Relaxed structures: CsRbO2Cl

In CsRbO2Cl, a fraction x of the Rb atoms was replaced by K. Every composition used one cell of 10 atoms with 2 of these sites, and the atoms and the lattice relaxed.

CsRbO2Cl (Cm), relaxed in BEEF-vdW (VASP):
{"group": "Cm", "cell": {"a": 8.026, "b": 5.008, "c": 8.265, "beta": 106.72}, "sites": [["Cl", "2a", 0.2303, 0.5, 0.2778], ["Cs", "2a", 0.4971, 0.5, 0.0032], ["O", "4b", 0.2217, 0.1359, 0.7495], ["Rb", "2a", 0.4549, 0, 0.5207]]}

CsRbO2Cl (Cm), relaxed in r2SCAN+D4 (our DFT code):
{"group": "Cm", "cell": {"a": 7.688, "b": 4.887, "c": 8.055, "beta": 106.6}, "sites": [["Cl", "2a", 0.2304, 0.5, 0.2796], ["Cs", "2a", 0.4988, 0.5, 0.0004], ["O", "4b", 0.2219, 0.1365, 0.7483], ["Rb", "2a", 0.4528, 0, 0.5241]]}

CsRbO2Cl (Cm), relaxed in HSEsol+SOC (our DFT code):
{"group": "Cm", "cell": {"a": 7.605, "b": 4.91, "c": 7.968, "beta": 106.83}, "sites": [["Cl", "2a", 0.2297, 0.5, 0.2776], ["Cs", "2a", 0.4989, 0.5, 0.0013], ["O", "4b", 0.222, 0.133, 0.7496], ["Rb", "2a", 0.453, 0, 0.5227]]}

CsRbO2Cl (Cm), relaxed in HSE06 (our DFT code):
{"group": "Cm", "cell": {"a": 7.769, "b": 5.022, "c": 8.02, "beta": 106.61}, "sites": [["Cl", "2a", 0.2289, 0.5, 0.2774], ["Cs", "2a", 0.0004, 0, 0.9992], ["O", "4b", 0.2232, 0.1308, 0.7499], ["Rb", "2a", 0.45, 0, 0.5243]]}

Cs2KRbO4Cl2 (Cm), relaxed in PBEsol (our DFT code):
{"group": "Cm", "cell": {"a": 15.455, "b": 4.808, "c": 7.531, "beta": 101.33}, "sites": [["Cl", "2a", 0.1395, 0, 0.4188], ["Cl", "2a", 0.1445, 0.5, 0.9027], ["Cs", "2a", 0.0043, 0, 0.0019], ["Cs", "2a", 0.498, 0, 0.5026], ["K", "2a", 0.2623, 0, 0.8079], ["O", "4b", 0.3717, 0.3614, 0.6622], ["O", "4b", 0.3737, 0.1385, 0.141], ["Rb", "2a", 0.2613, 0.5, 0.3092]]}

Cs2KRbO4Cl2 (Cm), relaxed in BEEF-vdW (VASP):
{"group": "Cm", "cell": {"a": 16.008, "b": 4.942, "c": 7.908, "beta": 101.62}, "sites": [["Cl", "2a", 0.1398, 0, 0.4177], ["Cl", "2a", 0.1453, 0.5, 0.9024], ["Cs", "2a", 0.0051, 0, 0.0036], ["Cs", "2a", 0.4995, 0, 0.5051], ["K", "2a", 0.2617, 0, 0.8056], ["O", "4b", 0.3712, 0.3622, 0.6615], ["O", "4b", 0.3733, 0.1376, 0.1426], ["Rb", "2a", 0.2603, 0.5, 0.3066]]}

Cs2KRbO4Cl2 (Cm), relaxed in r2SCAN+D4 (our DFT code):
{"group": "Cm", "cell": {"a": 15.624, "b": 4.822, "c": 7.544, "beta": 101.1}, "sites": [["Cl", "2a", 0.3533, 0, 0.098], ["Cl", "2a", 0.3594, 0.5, 0.5798], ["Cs", "2a", 0.0028, 0.5, 0.4988], ["Cs", "2a", 0.4952, 0.5, 0.9992], ["K", "2a", 0.237, 0.5, 0.1905], ["O", "4b", 0.1273, 0.3616, 0.8606], ["O", "4b", 0.1296, 0.1385, 0.337], ["Rb", "2a", 0.2378, 0, 0.6892]]}

Cs2KRbO4Cl2 (Cm), relaxed in HSEsol+SOC (our DFT code):
{"group": "Cm", "cell": {"a": 15.415, "b": 4.855, "c": 7.467, "beta": 100.82}, "sites": [["Cl", "2a", 0.1397, 0, 0.4189], ["Cl", "2a", 0.1448, 0.5, 0.903], ["Cs", "2a", 0.0043, 0, 0.0004], ["Cs", "2a", 0.4983, 0, 0.5024], ["K", "2a", 0.2623, 0, 0.8079], ["O", "4b", 0.3714, 0.3653, 0.6654], ["O", "4b", 0.3734, 0.1344, 0.1379], ["Rb", "2a", 0.2617, 0.5, 0.3101]]}

Cs2KRbO4Cl2 (Cm), relaxed in HSE06 (our DFT code):
{"group": "Cm", "cell": {"a": 15.942, "b": 5.005, "c": 7.256, "beta": 98.68}, "sites": [["Cl", "2a", 0.1394, 0, 0.4206], ["Cl", "2a", 0.1441, 0.5, 0.9024], ["Cs", "2a", 0.0083, 0, 0.9978], ["Cs", "2a", 0.4979, 0, 0.4967], ["K", "2a", 0.2596, 0, 0.8109], ["O", "4b", 0.3718, 0.1312, 0.1265], ["O", "4b", 0.3734, 0.3686, 0.6768], ["Rb", "2a", 0.261, 0.5, 0.3142]]}

CsKO2Cl (Cm), relaxed in PBEsol (our DFT code):
{"group": "Cm", "cell": {"a": 7.414, "b": 4.751, "c": 7.844, "beta": 106.44}, "sites": [["Cl", "2a", 0.2331, 0.5, 0.2913], ["Cs", "2a", 0.4999, 0.5, 0.0035], ["K", "2a", 0.4531, 0, 0.5244], ["O", "4b", 0.2199, 0.1402, 0.7408]]}

CsKO2Cl (Cm), relaxed in BEEF-vdW (VASP):
{"group": "Cm", "cell": {"a": 7.785, "b": 4.876, "c": 8.113, "beta": 106.53}, "sites": [["Cl", "2a", 0.2348, 0.5, 0.2926], ["Cs", "2a", 0.4989, 0.5, 0.0057], ["K", "2a", 0.4548, 0, 0.523], ["O", "4b", 0.2186, 0.1395, 0.7398]]}

CsKO2Cl (Cm), relaxed in HSEsol+SOC (our DFT code):
{"group": "Cm", "cell": {"a": 7.38, "b": 4.789, "c": 7.835, "beta": 106.66}, "sites": [["Cl", "2a", 0.2334, 0.5, 0.2918], ["Cs", "2a", 0.0008, 0, 0.0036], ["K", "2a", 0.4531, 0, 0.5248], ["O", "4b", 0.2193, 0.1364, 0.7402]]}

CsKO2Cl (Cm), relaxed in HSE06 (our DFT code):
{"group": "Cm", "cell": {"a": 7.42, "b": 4.929, "c": 7.956, "beta": 106.45}, "sites": [["Cl", "2a", 0.2313, 0.5, 0.2911], ["Cs", "2a", 0.0041, 0, 0.0031], ["K", "2a", 0.4471, 0, 0.5241], ["O", "4b", 0.2216, 0.1333, 0.7412]]}
